Crystal record: Au2AgCu2In (P3m1)

This crystal was modelled from Ni2AgCu2In (P3m1; itself made from Ni2In by substitution) by replacing Ni by Au.

Method
We optimised the atoms and lattice with plane-wave PBEsol in GPAW, keeping the symmetry. For comparison we relaxed it with the machine-learned potential SevenNet-0.

Computing times, on virtual CPUs of a shared AMD EPYC server
Method | k-points | One run
PBEsol (GPAW) | 11×11×8 | 93 s on 6 CPUs
r2SCAN (VASP) | 11×11×8 | not given
SevenNet-0 | n/a | under 1 s on 1 CPU
One run is the wall time to compute the 6-atom cell from scratch, at fixed geometry with those k-points, plus any analysis of its bands, orbitals and charges, which differs between methods.

A machine-learned potential finds that this structure, once disturbed, distorts and gains at least 48 meV per atom. The density of states is a broadened average over interpolated bands, and can be 20% or more from the value at the Fermi level itself.

Structure
data_Au2AgCu2In
_symmetry_space_group_name_H-M 'P3m1'
_symmetry_Int_Tables_number 156
_cell_length_a 4.461
_cell_length_b 4.461
_cell_length_c 5.582
_cell_angle_alpha 90
_cell_angle_beta 90
_cell_angle_gamma 120
loop_
_atom_site_label
_atom_site_fract_x
_atom_site_fract_y
_atom_site_fract_z
Au1 0.3333 0.6667 0.0135
Au2 0 0 0.6467
Cu1 0.3333 0.6667 0.4883
Cu2 0.6667 0.3333 0.3468
Ag1 0 0 0.1728
In1 0.6667 0.3333 0.832

Properties
Formation energy (eV/atom): PBEsol gives −0.016, SevenNet-0 gives 0.019
Volume per atom (Å³): PBEsol gives 16.03, SevenNet-0 gives 16.96
Density of states at E_F (states/eV per atom): PBEsol gives 0.29

It has no band gap in PBEsol.

Stability
At 0 K, SevenNet-0 finds it unstable against strain.